Relaxed structures: Ta6WMo5

The amount of Sc in Ta6WMo5 was varied, by putting it in place of one Ta atom (next to 7 Mo and 1 W) in cells of 24 and 12 atoms. In each cell the atoms and the lattice relaxed.

Sc substituting for Ta (next to 7 Mo and 1 W) in Ta6WMo5 (Immm), 8.33% Sc, relaxed in r2SCAN:
24
Lattice="-2.2806 -3.2296 -6.8494 2.2803 3.2191 -6.8443 4.5569 -6.4458 -0.0048" pbc="T T T"
Mo 2.281 -3.257 -13.664
Mo 4.555 -6.45 -11.428
Ta 2.27 -4.842 -11.401
Ta 2.278 -1.622 -11.408
Mo 2.314 -6.478 -9.138
Ta 4.557 -4.844 -9.137
Mo 2.311 -3.21 -9.119
Ta -0.005 -1.628 -9.134
Mo 2.245 -0.027 -9.132
Ta 2.269 -4.846 -6.861
Ta 2.289 1.603 -6.855
Ta 2.277 -8.057 -6.844
Mo 4.554 -6.448 -6.849
W -0.003 -3.203 -6.814
W 4.56 -3.23 -6.849
Ta 2.278 -1.609 -6.847
Mo 2.279 -6.453 -4.567
Ta 4.558 -4.84 -4.571
Mo 2.281 -3.251 -4.613
Mo 2.277 0.023 -4.595
Ta 0.007 -1.609 -4.548
Mo 4.521 -6.426 -2.275
Ta 2.282 -4.823 -2.291
Sc 2.279 -1.621 -2.297

Sc substituting for Ta (next to 7 Mo and 1 W) in Ta6WMo5 (Immm), 8.33% Sc, relaxed in PBEsol:
24
Lattice="-2.2649 -3.2101 -6.8012 2.2646 3.1993 -6.7961 4.5244 -6.4058 -0.005" pbc="T T T"
Mo 2.265 -3.235 -13.571
Mo 4.522 -6.411 -11.346
Ta 2.254 -4.811 -11.323
Ta 2.262 -1.612 -11.327
Mo 2.294 -6.435 -9.073
Ta 4.524 -4.814 -9.073
Mo 2.292 -3.192 -9.057
Ta -0.004 -1.615 -9.07
Mo 2.232 -0.026 -9.067
Ta 2.26 -8.007 -6.798
Mo 4.522 -6.408 -6.801
Ta 2.254 -4.816 -6.81
W -0.003 -3.185 -6.77
W 4.527 -3.21 -6.801
Ta 2.262 -1.599 -6.799
Ta 2.272 1.592 -6.805
Mo 2.264 -3.229 -4.576
Mo 2.262 0.02 -4.56
Mo 2.263 -6.413 -4.536
Ta 4.526 -4.81 -4.536
Ta 0.006 -1.601 -4.519
Mo 4.492 -6.388 -2.261
Ta 2.265 -4.796 -2.275
Sc 2.263 -1.61 -2.28

Sc substituting for Ta (next to 7 Mo and 1 W) in Ta6WMo5 (Immm), 8.33% Sc, relaxed in HSE06:
24
Lattice="-2.2777 -3.2229 -6.8382 2.276 3.2149 -6.8339 4.5441 -6.431 -0.0032" pbc="T T T"
Mo 2.272 -3.248 -13.64
Mo 4.542 -6.434 -11.411
Ta 2.258 -4.83 -11.373
Ta 2.271 -1.617 -11.387
Mo 2.308 -6.465 -9.123
Ta 4.543 -4.832 -9.123
Mo 2.306 -3.2 -9.099
Ta -0.008 -1.629 -9.122
Mo 2.237 -0.026 -9.118
Ta 2.258 -4.84 -6.856
Ta 2.287 1.601 -6.851
Ta 2.268 -8.036 -6.827
Mo 4.541 -6.434 -6.837
W -0.004 -3.196 -6.802
W 4.547 -3.219 -6.838
Ta 2.272 -1.601 -6.835
Mo 2.27 -6.437 -4.557
Ta 4.546 -4.829 -4.563
Mo 2.273 -3.243 -4.611
Mo 2.273 0.025 -4.589
Ta 0.01 -1.601 -4.53
Mo 4.505 -6.407 -2.265
Ta 2.276 -4.802 -2.289
Sc 2.273 -1.618 -2.296

Sc substituting for Ta (next to 7 Mo and 1 W) in Ta6WMo5 (Immm), 16.7% Sc, relaxed in r2SCAN:
12
Lattice="-4.5569 0 0 0 6.469 0.011 2.2784 -3.2462 -6.8697" pbc="T T T"
Ta -2.278 -1.621 -6.858
W 0 -3.224 -6.834
Mo 0 -0.032 -6.83
Ta 0 -1.62 -4.555
Mo -2.278 0.015 -4.607
Ta 0 1.608 -4.575
Mo -2.278 3.208 -4.62
Mo 0 0.046 -2.272
Ta -2.278 1.615 -2.289
Mo 0 3.177 -2.286
Sc -2.278 4.839 -2.293
Ta 0 4.846 -0.009

Sc substituting for Ta (next to 7 Mo and 1 W) in Ta6WMo5 (Immm), 16.7% Sc, relaxed in PBEsol:
12
Lattice="-4.5278 0 0 0 6.4211 0.0077 2.2639 -3.2187 -6.8162" pbc="T T T"
W 0 -3.199 -6.784
Ta -2.264 -1.605 -6.807
Mo 0 -0.026 -6.781
Mo -2.264 0.015 -4.57
Mo -2.264 3.187 -4.581
Ta 0 -1.606 -4.523
Ta 0 1.598 -4.539
Mo 0 0.041 -2.257
Ta -2.264 1.604 -2.273
Mo 0 3.161 -2.27
Sc -2.264 4.805 -2.277
Ta 0 4.811 -0.008

Sc substituting for Ta (next to 7 Mo and 1 W) in Ta6WMo5 (Immm), 16.7% Sc, relaxed in HSE06:
12
Lattice="-4.5411 0 0 0 6.461 0.0103 2.2705 -3.2414 -6.8687" pbc="T T T"
Ta -2.271 -1.615 -6.853
W 0 -3.218 -6.832
Mo 0 -0.035 -6.826
Mo -2.271 0.017 -4.609
Ta 0 1.605 -4.575
Mo -2.271 3.203 -4.628
Ta 0 -1.615 -4.537
Mo 0 0.056 -2.265
Ta -2.271 1.616 -2.292
Mo 0 3.164 -2.286
Sc -2.271 4.832 -2.298
Ta 0 4.836 -0.022
